Relaxed structures: Ru

Hydrostatic pressure was applied to Ru. The atoms and the lattice relaxed at each pressure.

Ru (P63/mmc), at 12 GPa, relaxed in PBEsol (VASP):
{"group": "P6_3/mmc", "cell": {"a": 2.662, "c": 4.202}, "sites": [["Ru", "2c", "1/3", "2/3", 0.25]]}

Ru (P63/mmc), at 16 GPa, relaxed in PBEsol (VASP):
{"group": "P6_3/mmc", "cell": {"a": 2.654, "c": 4.189}, "sites": [["Ru", "2c", "1/3", "2/3", 0.25]]}
